Relaxed structures: Zr6ZnN

In Zr6ZnN, one Zr atom in 18 (13-fold site) was replaced by Nb, Hf or Bi. All runs used one cell of 24 atoms, in which the atoms and the lattice relaxed.

Zr6ZnN (P-1), relaxed in r2SCAN:
{"group": "P-1", "cell": {"a": 5.089, "b": 5.784, "c": 5.924, "alpha": 80.96, "beta": 66.78, "gamma": 89.68}, "sites": [["N", "1h", 0.5, 0.5, 0.5], ["Zn", "1a", 0, 0, 0], ["Zr", "2i", 0.1016, 0.6289, 0.7523], ["Zr", "2i", 0.264, 0.178, 0.4855], ["Zr", "2i", 0.435, 0.7098, 0.1579]]}

Zr6ZnN (P-1), relaxed in PBEsol:
{"group": "P-1", "cell": {"a": 5.049, "b": 5.694, "c": 5.836, "alpha": 80.53, "beta": 67.37, "gamma": 89.89}, "sites": [["N", "1h", 0.5, 0.5, 0.5], ["Zn", "1a", 0, 0, 0], ["Zr", "2i", 0.1014, 0.6262, 0.7502], ["Zr", "2i", 0.2681, 0.1759, 0.4813], ["Zr", "2i", 0.4341, 0.7107, 0.1569]]}

Zr6ZnN (P-1), relaxed in HSE06:
{"group": "P-1", "cell": {"a": 5.081, "b": 5.784, "c": 5.912, "alpha": 98.57, "beta": 112.99, "gamma": 90.12}, "sites": [["N", "1h", 0.5, 0.5, 0.5], ["Zn", "1a", 0, 0, 0], ["Zr", "2i", 0.1051, 0.6287, 0.249], ["Zr", "2i", 0.2633, 0.1786, 0.5154], ["Zr", "2i", 0.4378, 0.7074, 0.8415]]}

Zr6ZnN (P-1), relaxed in HISS:
{"group": "P-1", "cell": {"a": 5.087, "b": 5.783, "c": 5.925, "alpha": 98.15, "beta": 113.1, "gamma": 90.76}, "sites": [["N", "1h", 0.5, 0.5, 0.5], ["Zn", "1a", 0, 0, 0], ["Zr", "2i", 0.1125, 0.6305, 0.2472], ["Zr", "2i", 0.2579, 0.1784, 0.5147], ["Zr", "2i", 0.4394, 0.7094, 0.8412]]}

Nb substituting for Zr (13-fold site) in Zr6ZnN (P-1), 1 in 18, relaxed in r2SCAN:
24
Lattice="-5.0358 5.7311 -0.0156 2.7895 4.8404 -5.3637 -2.3736 -6.6732 -5.338" pbc="T T T"
Zr -2.056 2.411 -9.88
Zr -2.161 -0.362 -8.098
N -0.933 1.52 -8.051
Nb -2.14 5.416 -8.107
N -6.006 1.472 -8.019
Zr -4.764 3.373 -7.949
Zr -2.433 -3.341 -6.659
Zr -2.365 2.502 -6.695
Zr -2.336 8.223 -6.69
Zr -4.874 0.566 -6.176
Zr 0.209 0.627 -6.22
Zr 0.164 6.321 -6.227
Zn -2.166 -0.99 -5.368
Zn -2.366 4.873 -5.405
Zn 2.652 4.892 -5.376
Zr -4.79 3.261 -4.494
Zr 0.249 3.284 -4.488
Zr -2.276 1.388 -4.052
Zr -2.204 -4.295 -3.972
Zr -2.183 7.203 -4.022
Zr 0.169 0.516 -2.786
N -3.702 2.363 -2.683
Zr -2.517 -1.416 -2.587
Zr -2.428 4.231 -2.647

Nb substituting for Zr (13-fold site) in Zr6ZnN (P-1), 1 in 18, relaxed in PBEsol:
24
Lattice="-5.0114 5.6522 0.0544 2.7977 4.7276 -5.2929 -2.2999 -6.5917 -5.2923" pbc="T T T"
Zr -1.973 2.329 -9.736
Zr -2.079 -0.411 -7.993
Nb -2.048 5.262 -8.036
N -5.907 1.42 -7.866
N -0.874 1.453 -7.931
Zr -4.695 3.303 -7.756
Zr -2.365 -3.336 -6.595
Zr -2.31 2.419 -6.59
Zr -2.292 8.02 -6.564
Zr -4.788 0.53 -6.051
Zr 0.243 0.577 -6.126
Zr 0.214 6.182 -6.102
Zn -2.151 -1.002 -5.272
Zn -2.304 4.8 -5.334
Zn 2.709 4.752 -5.291
Zr -4.733 3.205 -4.402
Zr 0.266 3.22 -4.426
Zr -2.218 1.369 -3.965
Zr -2.155 -4.225 -3.918
Zr -2.149 7.1 -3.902
Zr 0.2 0.477 -2.759
N -3.654 2.318 -2.612
Zr -2.413 4.171 -2.574
Zr -2.489 -1.386 -2.508

Nb substituting for Zr (13-fold site) in Zr6ZnN (P-1), 1 in 18, relaxed in HSE06:
24
Lattice="-5.0417 5.7519 -0.0239 2.7843 4.8582 -5.3867 -2.3392 -6.6569 -5.3084" pbc="T T T"
Zr -2.021 2.429 -9.884
Zr -2.134 -0.328 -8.102
N -0.913 1.55 -8.053
Nb -2.122 5.461 -8.105
N -5.976 1.522 -8.013
Zr -4.739 3.413 -7.953
Zr -2.346 2.522 -6.71
Zr -2.334 8.258 -6.722
Zr -2.388 -3.313 -6.645
Zr -4.867 0.618 -6.17
Zr 0.205 0.663 -6.219
Zn -2.169 -0.95 -5.362
Zn -2.37 4.887 -5.404
Zn 2.654 4.909 -5.408
Zr -4.775 3.281 -4.489
Zr 0.265 3.29 -4.498
Zr -2.269 1.428 -4.044
Zr -2.196 7.231 -4.038
Zr -2.179 -4.281 -3.937
Zr 0.178 0.537 -2.795
N -3.695 2.387 -2.684
Zr -2.505 -1.405 -2.579
Zr -2.432 4.251 -2.639
Zr -2.635 1.508 -0.866

Nb substituting for Zr (13-fold site) in Zr6ZnN (P-1), 1 in 18, relaxed in HISS:
24
Lattice="-5.0952 5.7813 -0.0513 2.7293 4.8343 -5.4002 -2.3095 -6.6175 -5.3251" pbc="T T T"
Zr -2.209 -0.294 -8.117
N -6.025 1.584 -8.068
N -0.952 1.564 -8.084
Nb -2.242 5.477 -8.122
Zr -4.756 3.471 -8.015
Zr -2.381 8.284 -6.754
Zr -2.344 -3.261 -6.664
Zr -2.339 2.567 -6.732
Zr 0.058 6.351 -6.285
Zr -4.918 0.66 -6.221
Zr 0.178 0.66 -6.247
Zn -2.144 -0.929 -5.376
Zn -2.467 4.904 -5.428
Zn 2.571 4.882 -5.445
Zr -4.785 -2.362 -4.523
Zr -4.82 3.316 -4.514
Zr 0.235 3.299 -4.509
Zr -2.356 1.424 -4.074
Zr -2.312 7.235 -4.084
Zr -2.22 -4.272 -3.978
Zr 0.128 0.54 -2.808
N -3.733 2.412 -2.708
Zr -2.449 4.266 -2.668
Zr -2.46 -1.385 -2.594

Hf substituting for Zr (13-fold site) in Zr6ZnN (P-1), 1 in 18, relaxed in r2SCAN:
24
Lattice="-5.0711 5.7708 -0.0109 2.7745 4.8383 -5.3662 -2.3579 -6.6956 -5.3613" pbc="T T T"
Zr -2.078 2.409 -9.883
Zr -2.195 -0.371 -8.121
N -0.948 1.499 -8.051
Hf -2.16 5.39 -8.136
N -0.97 -4.273 -8.039
Zr -4.792 3.379 -7.976
Zr -2.415 -3.303 -6.701
Zr -2.377 2.483 -6.693
Zr -2.36 8.233 -6.699
Zr -4.917 0.601 -6.199
Zr 0.185 0.595 -6.224
Zn -2.3 -0.945 -5.365
Zn 2.736 4.839 -5.375
Zn -2.328 4.869 -5.394
Zr -4.834 3.302 -4.519
Zr 0.258 3.311 -4.52
Zr -2.299 -4.323 -4.045
Zr -2.27 1.425 -4.04
Zr -2.243 7.221 -4.03
Zr 0.151 0.541 -2.765
N -3.715 2.397 -2.688
Zr -2.477 -1.47 -2.6
Zr -2.461 4.279 -2.629
Zr -2.589 1.52 -0.843

Hf substituting for Zr (13-fold site) in Zr6ZnN (P-1), 1 in 18, relaxed in PBEsol:
24
Lattice="-5.0414 5.6905 0.0547 2.7842 4.7329 -5.2951 -2.2923 -6.6179 -5.3135" pbc="T T T"
Zr -2.005 2.325 -9.74
N -0.899 -4.247 -7.955
Zr -2.108 -0.42 -8.035
Hf -2.081 5.251 -8.015
N -0.887 1.433 -7.938
Zr -4.717 3.306 -7.805
Zr -2.35 -3.299 -6.629
Zr -2.323 2.392 -6.593
Zr -2.315 8.058 -6.572
Zr 0.233 0.547 -6.138
Zr -4.83 0.564 -6.082
Zn -2.259 -0.947 -5.29
Zn 2.757 4.732 -5.303
Zn -2.271 4.764 -5.282
Zr 0.277 3.241 -4.455
Zr -4.779 3.243 -4.42
Zr -2.241 -4.258 -3.989
Zr -2.218 1.409 -3.953
Zr -2.205 7.111 -3.919
Zr 0.182 0.506 -2.751
N -3.669 2.358 -2.616
Zr -2.453 -1.445 -2.538
Zr -2.445 4.222 -2.53
Zr -2.555 1.496 -0.801

Hf substituting for Zr (13-fold site) in Zr6ZnN (P-1), 1 in 18, relaxed in HSE06:
24
Lattice="-5.0898 5.7974 -0.0228 2.7572 4.8474 -5.3885 -2.3196 -6.6742 -5.3407" pbc="T T T"
Zr -2.056 2.434 -9.89
Hf -2.179 5.428 -8.164
Zr -2.187 -0.335 -8.13
N -0.943 1.528 -8.059
N -0.94 -4.248 -8.03
Zr -4.785 3.422 -7.981
Zr -2.369 -3.272 -6.698
Zr -2.361 2.511 -6.708
Zr -2.365 8.27 -6.733
Zr 0.171 0.625 -6.233
Zr -4.926 0.655 -6.203
Zn -2.302 -0.913 -5.361
Zn 2.72 4.848 -5.399
Zn -2.332 4.892 -5.402
Zr -4.821 3.33 -4.524
Zr 0.269 3.315 -4.532
Zr -2.294 -4.303 -4.026
Zr -2.282 1.456 -4.038
Zr -2.285 7.248 -4.048
Zr 0.142 0.555 -2.774
N -3.713 2.431 -2.693
Zr -2.455 -1.458 -2.588
Zr -2.464 4.304 -2.629
Zr -2.605 1.551 -0.851

Hf substituting for Zr (13-fold site) in Zr6ZnN (P-1), 1 in 18, relaxed in HISS:
24
Lattice="-5.1251 5.8198 -0.0392 2.721 4.8327 -5.3987 -2.2982 -6.6518 -5.3539" pbc="T T T"
Zr -2.085 2.464 -9.919
Hf -2.254 5.441 -8.189
Zr -2.232 -0.319 -8.15
N -0.971 1.539 -8.082
N -6.062 1.586 -8.089
Zr -4.799 3.453 -8.021
Zr -2.383 8.296 -6.751
Zr -2.325 -3.242 -6.704
Zr -2.353 2.537 -6.724
Zr 0.148 0.618 -6.251
Zr -4.957 0.671 -6.233
Zn -2.306 -0.897 -5.377
Zn 2.678 4.838 -5.413
Zn -2.379 4.903 -5.426
Zr 0.249 3.327 -4.541
Zr -4.844 3.368 -4.544
Zr -2.343 1.46 -4.066
Zr -2.377 7.245 -4.079
Zr -2.318 -4.296 -4.042
Zr 0.106 0.554 -2.778
N -3.736 2.45 -2.709
Zr -2.433 -1.437 -2.6
Zr -2.467 4.318 -2.649
Zr -2.626 1.55 -0.866

Bi substituting for Zr (13-fold site) in Zr6ZnN (P-1), 1 in 18, relaxed in r2SCAN:
24
Lattice="-5.0558 5.8843 -0.0858 2.787 5.0213 -5.3684 -2.4072 -6.8093 -5.2578" pbc="T T T"
Zr -2.074 2.439 -9.854
Bi -2.221 5.137 -8.324
Zr -2.139 -0.319 -8.108
N -0.961 1.621 -8.012
N -1.029 -4.313 -7.882
Zr -4.905 3.479 -7.913
Zr -2.294 8.576 -6.706
Zr -2.491 -3.381 -6.551
Zr -2.429 2.493 -6.63
Zr -4.94 0.618 -6.201
Zr 0.226 0.769 -6.163
Zn -2.124 -0.922 -5.377
Zn -2.275 5.01 -5.449
Zn 2.367 5.163 -5.382
Zr -4.786 3.439 -4.49
Zr 0.239 3.35 -4.468
Zr -2.236 7.426 -4.082
Zr -2.332 1.491 -3.981
Zr -2.279 -4.353 -3.895
Zr 0.119 0.608 -2.762
N -3.58 2.793 -2.728
Zr -2.342 4.531 -2.705
Zr -2.454 -1.507 -2.531
Zr -2.723 1.635 -0.948

Bi substituting for Zr (13-fold site) in Zr6ZnN (P-1), 1 in 18, relaxed in PBEsol:
24
Lattice="-5.0189 5.7994 -0.0257 2.7939 4.9184 -5.3026 -2.3444 -6.7251 -5.2095" pbc="T T T"
Zr -2.013 2.384 -9.717
Bi -2.14 5.067 -8.18
Zr -2.041 -0.363 -8.037
N -0.902 1.564 -7.902
N -5.977 1.517 -7.832
Zr -4.81 3.404 -7.755
Zr -2.25 8.391 -6.592
Zr -2.434 -3.375 -6.49
Zr -2.375 2.414 -6.543
Zr -4.86 0.59 -6.078
Zr 0.26 0.713 -6.079
Zn -2.139 -0.922 -5.307
Zn -2.239 4.904 -5.337
Zn 2.42 5.044 -5.318
Zr 0.265 3.286 -4.405
Zr -4.732 3.375 -4.399
Zr -2.181 7.312 -3.976
Zr -2.232 -4.28 -3.852
Zr -2.266 1.467 -3.898
Zr 0.165 0.562 -2.744
N -3.533 2.732 -2.659
Zr -2.303 4.473 -2.617
Zr -2.428 -1.482 -2.48
Zr -2.691 1.592 -0.907

Bi substituting for Zr (13-fold site) in Zr6ZnN (P-1), 1 in 18, relaxed in HSE06:
24
Lattice="-5.0674 5.9033 -0.0978 2.7651 5.0241 -5.3726 -2.3879 -6.799 -5.2487" pbc="T T T"
Zr -2.059 2.442 -9.858
Bi -2.237 5.14 -8.358
Zr -2.151 -0.29 -8.092
N -0.975 1.639 -8.008
N -1.019 -4.299 -7.878
Zr -4.923 3.513 -7.91
Zr -2.324 8.577 -6.735
Zr -2.473 -3.377 -6.552
Zr -2.438 2.515 -6.636
Zr -4.951 0.659 -6.215
Zr 0.18 0.805 -6.16
Zn -2.304 5.043 -5.472
Zn -2.128 -0.92 -5.365
Zn 2.384 5.157 -5.4
Zr 0.241 3.35 -4.468
Zr -4.776 3.443 -4.495
Zr -2.265 7.449 -4.089
Zr -2.34 1.515 -3.977
Zr -2.272 -4.344 -3.868
Zr 0.115 0.62 -2.772
N -3.585 2.806 -2.729
Zr -2.358 4.543 -2.709
Zr -2.454 -1.5 -2.525
Zr -2.721 1.661 -0.946

Bi substituting for Zr (13-fold site) in Zr6ZnN (P-1), 1 in 18, relaxed in HISS:
24
Lattice="-5.0834 5.9196 -0.1183 2.74 5.0274 -5.3928 -2.3749 -6.7819 -5.2527" pbc="T T T"
Zr -2.072 2.465 -9.889
Bi -2.284 5.151 -8.383
Zr -2.178 -0.27 -8.104
N -0.992 1.659 -8.036
Zr -4.937 3.542 -7.969
N -1.02 -4.282 -7.891
Zr -2.346 8.603 -6.783
Zr -2.444 2.535 -6.659
Zr -2.441 -3.339 -6.558
Zr -4.966 0.682 -6.24
Zr 0.163 0.813 -6.184
Zn -2.289 5.054 -5.495
Zn -2.135 -0.885 -5.376
Zn 2.374 5.146 -5.433
Zr 0.224 3.359 -4.496
Zr -4.797 3.483 -4.527
Zr -2.312 7.456 -4.121
Zr -2.384 1.534 -3.994
Zr -2.278 -4.349 -3.874
Zr 0.085 0.634 -2.779
N -3.599 2.833 -2.752
Zr -2.371 4.555 -2.722
Zr -2.454 -1.479 -2.53
Zr -2.712 1.675 -0.949
